Relaxed structures: Mg4Au3Ge

One point defect at a time was put into Mg4Au3Ge: Ge-on-Mg antisite (next to 8 Au and 6 Mg); Au vacancy (next to 6 Au and 8 Mg); Mg-on-Au antisite (next to 6 Au and 8 Mg). The perfect cell has 32 atoms. Its lattice was held, and the atoms relaxed.

Mg4Au3Ge (P4/mmm), relaxed in r2SCAN (VASP):
{"group": "P4/mmm", "cell": {"a": 3.297, "c": 13.059}, "sites": [["Au", "1c", 0.5, 0.5, 0], ["Au", "2h", 0.5, 0.5, 0.2469], ["Ge", "1d", 0.5, 0.5, 0.5], ["Mg", "2g", 0, 0, 0.1238], ["Mg", "2g", 0, 0, 0.3691]]}

Mg4Au3Ge (P4/mmm), relaxed in PBEsol (VASP):
{"group": "P4/mmm", "cell": {"a": 3.29, "c": 13.032}, "sites": [["Au", "1c", 0.5, 0.5, 0], ["Au", "2h", 0.5, 0.5, 0.2463], ["Ge", "1d", 0.5, 0.5, 0.5], ["Mg", "2g", 0, 0, 0.1234], ["Mg", "2g", 0, 0, 0.3681]]}

A neutral Ge-on-Mg antisite (next to 8 Au and 6 Mg) in Mg4Au3Ge (P4/mmm), 32-atom cell, relaxed in r2SCAN (VASP):
{"group": "I4mm", "cell": {"a": 6.595, "c": 26.118}, "sites": [["Au", "8c", 0.2486, 0.2486, 0.5], ["Au", "8c", 0.2489, 0.2489, 0.6233], ["Au", "8c", 0.2495, 0.2495, 0.8766], ["Ge", "2a", 0, 0, 0.0618], ["Ge", "8c", 0.2492, 0.2492, 0.2499], ["Mg", "2a", 0, 0, 0.184], ["Mg", "2a", 0, 0, 0.3163], ["Mg", "2a", 0, 0, 0.4389], ["Mg", "2a", 0, 0, 0.5617], ["Mg", "2a", 0, 0, 0.6836], ["Mg", "2a", 0, 0, 0.8154], ["Mg", "2a", 0, 0, 0.9386], ["Mg", "4b", 0, 0.5, 0.0617], ["Mg", "4b", 0, 0.5, 0.1845], ["Mg", "4b", 0, 0.5, 0.3157], ["Mg", "4b", 0, 0.5, 0.4383]]}

A neutral Ge-on-Mg antisite (next to 8 Au and 6 Mg) in Mg4Au3Ge (P4/mmm), 32-atom cell, relaxed in PBEsol (VASP):
{"group": "I4mm", "cell": {"a": 6.581, "c": 26.064}, "sites": [["Au", "8c", 0.2492, 0.2492, 0.1228], ["Au", "8c", 0.2496, 0.2496, 0.3769], ["Au", "8c", 0.2499, 0.2499, 0.5002], ["Ge", "2a", 0, 0, 0.0613], ["Ge", "8c", 0.2498, 0.2498, 0.7499], ["Mg", "2a", 0, 0, 0.184], ["Mg", "2a", 0, 0, 0.3164], ["Mg", "2a", 0, 0, 0.4394], ["Mg", "2a", 0, 0, 0.5616], ["Mg", "2a", 0, 0, 0.6825], ["Mg", "2a", 0, 0, 0.8163], ["Mg", "2a", 0, 0, 0.9385], ["Mg", "4b", 0, 0.5, 0.0615], ["Mg", "4b", 0, 0.5, 0.1838], ["Mg", "4b", 0, 0.5, 0.3162], ["Mg", "4b", 0, 0.5, 0.4386]]}

A neutral Au vacancy (next to 6 Au and 8 Mg) in Mg4Au3Ge (P4/mmm), 32-atom cell, relaxed in r2SCAN (VASP):
{"group": "I4/mmm", "cell": {"a": 6.595, "c": 26.118}, "sites": [["Au", "2b", 0, 0, 0.5], ["Au", "4c", 0, 0.5, 0], ["Au", "4e", 0, 0, 0.1252], ["Au", "4e", 0, 0, 0.3815], ["Au", "8g", 0, 0.5, 0.1229], ["Ge", "4d", 0, 0.5, 0.25], ["Ge", "4e", 0, 0, 0.2463], ["Mg", "16m", 0.2438, 0.2438, 0.3161], ["Mg", "16m", 0.2444, 0.2444, 0.0607]]}

A neutral Au vacancy (next to 6 Au and 8 Mg) in Mg4Au3Ge (P4/mmm), 32-atom cell, relaxed in PBEsol (VASP):
{"group": "I4/mmm", "cell": {"a": 6.581, "c": 26.064}, "sites": [["Au", "2a", 0, 0, 0], ["Au", "4c", 0, 0.5, 0], ["Au", "4e", 0, 0, 0.1176], ["Au", "4e", 0, 0, 0.374], ["Au", "8g", 0, 0.5, 0.1223], ["Ge", "4d", 0, 0.5, 0.25], ["Ge", "4e", 0, 0, 0.254], ["Mg", "16m", 0.243, 0.243, 0.1832], ["Mg", "16m", 0.2434, 0.2434, 0.4396]]}

A neutral Mg-on-Au antisite (next to 6 Au and 8 Mg) in Mg4Au3Ge (P4/mmm), 32-atom cell, relaxed in r2SCAN (VASP):
{"group": "I4/mmm", "cell": {"a": 6.595, "c": 26.118}, "sites": [["Au", "2b", 0, 0, 0.5], ["Au", "4c", 0, 0.5, 0], ["Au", "4e", 0, 0, 0.1134], ["Au", "4e", 0, 0, 0.3676], ["Au", "8g", 0, 0.5, 0.1261], ["Ge", "4d", 0, 0.5, 0.25], ["Ge", "4e", 0, 0, 0.2551], ["Mg", "2a", 0, 0, 0], ["Mg", "16m", 0.2375, 0.2375, 0.4355], ["Mg", "16m", 0.2387, 0.2387, 0.1852]]}

A neutral Mg-on-Au antisite (next to 6 Au and 8 Mg) in Mg4Au3Ge (P4/mmm), 32-atom cell, relaxed in PBEsol (VASP):
{"group": "I4/mmm", "cell": {"a": 6.581, "c": 26.064}, "sites": [["Au", "2a", 0, 0, 0], ["Au", "4c", 0, 0.5, 0], ["Au", "4e", 0, 0, 0.1322], ["Au", "4e", 0, 0, 0.3861], ["Au", "8g", 0, 0.5, 0.1255], ["Ge", "4d", 0, 0.5, 0.25], ["Ge", "4e", 0, 0, 0.2449], ["Mg", "2b", 0, 0, 0.5], ["Mg", "16m", 0.2374, 0.2374, 0.0644], ["Mg", "16m", 0.2389, 0.2389, 0.3153]]}
